Relaxed structures: WMoGeSi3

Films of WMoGeSi3 with (010) faces were cut to different thicknesses. Each has the bulk's composition, and bare surfaces. Indices refer to the conventional cell of the ordered crystal (Amm2). The in-plane lattice was held at the bulk's, and all atoms relaxed.

The (010) surface of WMoGeSi3 (Amm2), 6.8 Å film, relaxed in PBEsol:
18
Lattice="7.9105 0 0 0 4.5559 0 0 0 17.5619" pbc="T T F"
Ge 2.693 2.278 6.302
Si 1.255 0 6.52
Si 6.616 0 6.52
Si 5.267 2.278 6.508
Mo 3.991 0 6.642
W 7.902 2.278 6.63
Mo 0.006 0 8.781
Si 2.652 0 8.781
Si 5.232 0 8.781
Si 1.317 2.278 8.781
W 3.917 2.278 8.781
Ge 6.578 2.278 8.781
Mo 3.991 0 10.92
W 7.902 2.278 10.932
Si 1.255 0 11.042
Si 6.616 0 11.042
Si 5.267 2.278 11.054
Ge 2.693 2.278 11.26
